Relaxed structures: PdAg2Cu3Sn6

A uniaxial stress strained PdAg2Cu3Sn6 along [0001]. Positive strain is tensile. The atoms and the rest of the lattice relaxed, so that the only stress is the imposed one.

PdAg2Cu3Sn6 (P3m1), -1% uniaxial strain along [0001], relaxed in r2SCAN (VASP):
{"group": "P3m1", "cell": {"a": 4.199, "c": 15.912}, "sites": [["Ag", "1a", 0, 0, 0.1677], ["Ag", "1a", 0, 0, 0.5047], ["Cu", "1a", 0, 0, 0.3361], ["Cu", "1a", 0, 0, 0.6726], ["Cu", "1a", 0, 0, 0.8279], ["Pd", "1a", 0, 0, 0.9917], ["Sn", "1b", "1/3", "2/3", 0.0686], ["Sn", "1b", "1/3", "2/3", 0.4086], ["Sn", "1b", "1/3", "2/3", 0.7503], ["Sn", "1c", "2/3", "1/3", 0.2628], ["Sn", "1c", "2/3", "1/3", 0.6007], ["Sn", "1c", "2/3", "1/3", 0.9083]]}

PdAg2Cu3Sn6 (P3m1), -1% uniaxial strain along [0001], relaxed in PBEsol (VASP):
{"group": "P3m1", "cell": {"a": 4.173, "c": 15.743}, "sites": [["Ag", "1a", 0, 0, 0.1678], ["Ag", "1a", 0, 0, 0.5043], ["Cu", "1a", 0, 0, 0.336], ["Cu", "1a", 0, 0, 0.6721], ["Cu", "1a", 0, 0, 0.828], ["Pd", "1a", 0, 0, 0.992], ["Sn", "1b", "1/3", "2/3", 0.0701], ["Sn", "1b", "1/3", "2/3", 0.4103], ["Sn", "1b", "1/3", "2/3", 0.7504], ["Sn", "1c", "2/3", "1/3", 0.2613], ["Sn", "1c", "2/3", "1/3", 0.5989], ["Sn", "1c", "2/3", "1/3", 0.9086]]}

PdAg2Cu3Sn6 (P3m1), +1% uniaxial strain along [0001], relaxed in r2SCAN (VASP):
{"group": "P3m1", "cell": {"a": 4.177, "c": 16.234}, "sites": [["Ag", "1a", 0, 0, 0.1672], ["Ag", "1a", 0, 0, 0.5051], ["Cu", "1a", 0, 0, 0.3361], ["Cu", "1a", 0, 0, 0.6732], ["Cu", "1a", 0, 0, 0.828], ["Pd", "1a", 0, 0, 0.9913], ["Sn", "1b", "1/3", "2/3", 0.0683], ["Sn", "1b", "1/3", "2/3", 0.4082], ["Sn", "1b", "1/3", "2/3", 0.7504], ["Sn", "1c", "2/3", "1/3", 0.2632], ["Sn", "1c", "2/3", "1/3", 0.6017], ["Sn", "1c", "2/3", "1/3", 0.9075]]}

PdAg2Cu3Sn6 (P3m1), +1% uniaxial strain along [0001], relaxed in PBEsol (VASP):
{"group": "P3m1", "cell": {"a": 4.15, "c": 16.061}, "sites": [["Ag", "1a", 0, 0, 0.1674], ["Ag", "1a", 0, 0, 0.5047], ["Cu", "1a", 0, 0, 0.336], ["Cu", "1a", 0, 0, 0.6727], ["Cu", "1a", 0, 0, 0.8281], ["Pd", "1a", 0, 0, 0.9917], ["Sn", "1b", "1/3", "2/3", 0.0698], ["Sn", "1b", "1/3", "2/3", 0.4098], ["Sn", "1b", "1/3", "2/3", 0.7505], ["Sn", "1c", "2/3", "1/3", 0.2617], ["Sn", "1c", "2/3", "1/3", 0.5997], ["Sn", "1c", "2/3", "1/3", 0.908]]}

PdAg2Cu3Sn6 (P3m1), +2% uniaxial strain along [0001], relaxed in r2SCAN (VASP):
{"group": "P3m1", "cell": {"a": 4.166, "c": 16.395}, "sites": [["Ag", "1a", 0, 0, 0.1669], ["Ag", "1a", 0, 0, 0.5053], ["Cu", "1a", 0, 0, 0.3361], ["Cu", "1a", 0, 0, 0.6736], ["Cu", "1a", 0, 0, 0.828], ["Pd", "1a", 0, 0, 0.991], ["Sn", "1b", "1/3", "2/3", 0.0681], ["Sn", "1b", "1/3", "2/3", 0.408], ["Sn", "1b", "1/3", "2/3", 0.7505], ["Sn", "1c", "2/3", "1/3", 0.2634], ["Sn", "1c", "2/3", "1/3", 0.6022], ["Sn", "1c", "2/3", "1/3", 0.9071]]}

PdAg2Cu3Sn6 (P3m1), +2% uniaxial strain along [0001], relaxed in PBEsol (VASP):
{"group": "P3m1", "cell": {"a": 4.139, "c": 16.22}, "sites": [["Ag", "1a", 0, 0, 0.1672], ["Ag", "1a", 0, 0, 0.5048], ["Cu", "1a", 0, 0, 0.336], ["Cu", "1a", 0, 0, 0.673], ["Cu", "1a", 0, 0, 0.8281], ["Pd", "1a", 0, 0, 0.9915], ["Sn", "1b", "1/3", "2/3", 0.0697], ["Sn", "1b", "1/3", "2/3", 0.4096], ["Sn", "1b", "1/3", "2/3", 0.7506], ["Sn", "1c", "2/3", "1/3", 0.2619], ["Sn", "1c", "2/3", "1/3", 0.6], ["Sn", "1c", "2/3", "1/3", 0.9077]]}

PdAg2Cu3Sn6 (P3m1), +2% uniaxial strain along [0001], other dimensions held, relaxed in r2SCAN (VASP):
{"group": "P3m1", "cell": {"a": 4.187, "c": 16.395}, "sites": [["Ag", "1a", 0, 0, 0.1668], ["Ag", "1a", 0, 0, 0.5053], ["Cu", "1a", 0, 0, 0.336], ["Cu", "1a", 0, 0, 0.6737], ["Cu", "1a", 0, 0, 0.8281], ["Pd", "1a", 0, 0, 0.991], ["Sn", "1b", "1/3", "2/3", 0.0676], ["Sn", "1b", "1/3", "2/3", 0.4079], ["Sn", "1b", "1/3", "2/3", 0.7505], ["Sn", "1c", "2/3", "1/3", 0.2634], ["Sn", "1c", "2/3", "1/3", 0.6022], ["Sn", "1c", "2/3", "1/3", 0.9074]]}

PdAg2Cu3Sn6 (P3m1), +2% uniaxial strain along [0001], other dimensions held, relaxed in PBEsol (VASP):
{"group": "P3m1", "cell": {"a": 4.162, "c": 16.22}, "sites": [["Ag", "1a", 0, 0, 0.1671], ["Ag", "1a", 0, 0, 0.5048], ["Cu", "1a", 0, 0, 0.336], ["Cu", "1a", 0, 0, 0.673], ["Cu", "1a", 0, 0, 0.8282], ["Pd", "1a", 0, 0, 0.9915], ["Sn", "1b", "1/3", "2/3", 0.0693], ["Sn", "1b", "1/3", "2/3", 0.4096], ["Sn", "1b", "1/3", "2/3", 0.7506], ["Sn", "1c", "2/3", "1/3", 0.2619], ["Sn", "1c", "2/3", "1/3", 0.6002], ["Sn", "1c", "2/3", "1/3", 0.908]]}
